Relaxed structures: KScTi2O6

In KScTi2O6, every Ti atom was replaced by Zr, Sn or Hf. Each began in the structure of KScTi2O6, and the atoms and the lattice relaxed within its symmetry.

KScTi2O6 (Amm2), unstable to distortion according to a learned potential, relaxed in r2SCAN (VASP):
{"group": "Amm2", "cell": {"a": 7.657, "b": 5.44, "c": 5.687}, "sites": [["K", "2b", 0.5, 0, 0.0006], ["O", "2a", 0, 0, 0.461], ["O", "2b", 0.5, 0, 0.4926], ["O", "8f", 0.2199, 0.2382, 0.2172], ["Sc", "2a", 0, 0, 0.1103], ["Ti", "4c", 0.2518, 0, 0.5133]]}

KScZr2O6 (Amm2), unstable to distortion according to a learned potential, relaxed in r2SCAN (VASP):
{"group": "Amm2", "cell": {"a": 8.225, "b": 5.716, "c": 6.007}, "sites": [["K", "2b", 0.5, 0, 0.0131], ["O", "2a", 0, 0, 0.4603], ["O", "2b", 0.5, 0, 0.4941], ["O", "8f", 0.2118, 0.227, 0.212], ["Sc", "2a", 0, 0, 0.135], ["Zr", "4c", 0.2505, 0, 0.5046]]}

KScSn2O6 (Amm2), unstable to distortion according to a learned potential, relaxed in r2SCAN (VASP):
{"group": "Amm2", "cell": {"a": 8.048, "b": 5.641, "c": 5.852}, "sites": [["K", "2b", 0.5, 0, 0.0008], ["O", "2a", 0, 0, 0.4607], ["O", "2b", 0.5, 0, 0.4997], ["O", "8f", 0.2123, 0.2311, 0.2211], ["Sc", "2a", 0, 0, 0.1168], ["Sn", "4c", 0.2516, 0, 0.4986]]}

KScHf2O6 (Amm2), held on the lattice of KScTi2O6, relaxed in r2SCAN (VASP):
{"group": "Amm2", "cell": {"a": 7.657, "b": 5.44, "c": 5.687}, "sites": [["Hf", "4c", 0.2517, 0, 0.5102], ["K", "2b", 0.5, 0, 0.9994], ["O", "2a", 0, 0, 0.4616], ["O", "2b", 0.5, 0, 0.462], ["O", "8f", 0.2133, 0.2307, 0.2271], ["Sc", "2a", 0, 0, 0.1081]]}

KScHf2O6 (Amm2), held on the lattice of KScTi2O6, relaxed in PBEsol (VASP):
{"group": "Amm2", "cell": {"a": 7.635, "b": 5.415, "c": 5.668}, "sites": [["Hf", "4c", 0.252, 0, 0.5119], ["K", "2b", 0.5, 0, 0.0001], ["O", "2a", 0, 0, 0.4625], ["O", "2b", 0.5, 0, 0.4537], ["O", "8f", 0.2125, 0.2294, 0.2276], ["Sc", "2a", 0, 0, 0.1095]]}
